Relaxed structures: BaSrZrTiO6

A uniaxial stress strained BaSrZrTiO6 along [001]. Positive strain is tensile. Indices refer to the conventional cell of the ordered crystal (Pmm2). On the tetragonal axes of the simpler crystal in which Zr and Ti aren't told apart, [001] is of the type <100>. The atoms and the rest of the lattice relaxed, so that the only stress is the imposed one.

BaSrZrTiO6 (Pmm2), -0.8% uniaxial strain along [001], relaxed in PBEsol (GPAW):
{"group": "Pmm2", "cell": {"a": 4.072, "b": 5.721, "c": 5.674}, "sites": [["Ba", "1b", 0, 0.5, 0.4971], ["O", "1a", 0, 0, 0.4896], ["O", "1b", 0, 0.5, 0.996], ["O", "2h", 0.5, 0.2543, 0.2347], ["O", "2h", 0.5, 0.2543, 0.7558], ["Sr", "1a", 0, 0, 0.0002], ["Ti", "1d", 0.5, 0.5, 0.9979], ["Zr", "1c", 0.5, 0, 0.4979]]}

BaSrZrTiO6 (Pmm2), -1.6% uniaxial strain along [001], relaxed in PBEsol (GPAW):
{"group": "Pmm2", "cell": {"a": 4.079, "b": 5.735, "c": 5.628}, "sites": [["Ba", "1b", 0, 0.5, 0.4959], ["O", "1a", 0, 0, 0.4965], ["O", "1b", 0, 0.5, 0.996], ["O", "2h", 0.5, 0.2545, 0.7565], ["O", "2h", 0.5, 0.2545, 0.2356], ["Sr", "1a", 0, 0, 0.9956], ["Ti", "1d", 0.5, 0.5, 0.9958], ["Zr", "1c", 0.5, 0, 0.4958]]}

BaSrZrTiO6 (Pmm2), -2.4% uniaxial strain along [001], relaxed in PBEsol (GPAW):
{"group": "Pmm2", "cell": {"a": 4.086, "b": 5.751, "c": 5.582}, "sites": [["Ba", "1b", 0, 0.5, 0.496], ["O", "1a", 0, 0, 0.4962], ["O", "1b", 0, 0.5, 0.996], ["O", "2h", 0.5, 0.2547, 0.7563], ["O", "2h", 0.5, 0.2547, 0.2357], ["Sr", "1a", 0, 0, 0.9958], ["Ti", "1d", 0.5, 0.5, 0.9959], ["Zr", "1c", 0.5, 0, 0.4959]]}

BaSrZrTiO6 (Pmm2), -2.4% uniaxial strain along [001], other dimensions held, relaxed in PBEsol (GPAW):
{"group": "Pmm2", "cell": {"a": 4.061, "b": 5.711, "c": 5.582}, "sites": [["Ba", "1b", 0, 0.5, 0.496], ["O", "1a", 0, 0, 0.4958], ["O", "1b", 0, 0.5, 0.996], ["O", "2h", 0.5, 0.2544, 0.7565], ["O", "2h", 0.5, 0.2544, 0.2354], ["Sr", "1a", 0, 0, 0.9961], ["Ti", "1d", 0.5, 0.5, 0.996], ["Zr", "1c", 0.5, 0, 0.496]]}
